Crystal record: CdHg3H4Br4 (P1)

CdHg3H4Br4 was modelled from HgHI (P1) by replacing I by Br, then replacing 25% of the Hg by Cd in an ordered pattern.

How was it computed?
PBEsol: plane-wave DFT (our DFT code), gave the structure
HSE06: hybrid DFT (our DFT code), at the PBEsol geometry
PET-OMat-S: machine-learned potential, relaxed for itself

Computing times, on virtual CPUs of a shared AMD EPYC server
Method | k-points | One run
PBEsol (our DFT code) | 7×4×3 | 1.8 min on 1 CPU
r2SCAN (our DFT code) | 7×4×3 | 1.7 min on 1 CPU
MGGAC (VASP) | 7×4×3 | not given
HSE06 (our DFT code) | 4×2×2 | 1.9 min on 1 CPU
DD-r2SCANH (our DFT code) | 4×2×2 | 2 min on 2 CPUs
PET-OMat-S | n/a | under 1 s on 1 CPU
One run is the wall time to compute the 12-atom cell from scratch, at fixed geometry with those k-points, plus any analysis of its bands, orbitals and charges, which differs between methods. One run of DD-r2SCANH (our DFT code) leaves out the run for its permittivity.

Spin-orbit coupling is left out of the properties listed below, though the crystal holds Hg. The formation energy's elemental references include the Br2 molecule.

Where are the atoms?
The crystal is triclinic, P1 (No. 1), with a = 4.007 Å, b = 6.952 Å, c = 12.333 Å, α = 74.7°, β = 82.7°, γ = 90.0°. Its sites are H (0.240, 0.194, 0.6404), (0.714, 0.669, 0.6452), (0.624, 0.665, 0.5950), (0.127, 0.174, 0.5991); Br (0.046, 0.396, 0.8746), (0.546, 0.886, 0.8744), (0.358, 0.680, 0.3586), (0.858, 0.162, 0.3622); Cd (0.002, 0.008, 0.9855); Hg (0.484, 0.472, 0.0227), (0.406, 0.402, 0.2437), (0.918, 0.909, 0.2080).

What does the calculation predict?
Property | Method and value
Band gap (eV) | PBEsol gives 1.80, HSE06 gives 2.69
Formation energy (eV/atom) | PBEsol gives −0.364, PET-OMat-S gives −0.397
Volume per atom (Å³) | PBEsol gives 27.37, PET-OMat-S gives 30.21
Harmonic-mean electron mass (m_e) | PBEsol gives 0.442

In PBEsol the gap is indirect. The hybrid DD-r2SCANH in our DFT code disagrees on the band gap, giving 3.78 eV. MGGAC in the program VASP disagrees on the harmonic-mean electron mass, giving 0.584 m_e.

What is known of its stability?
At 0 K, PBEsol finds it unstable, with imaginary vibration at the zone centre (down to 79i cm⁻¹).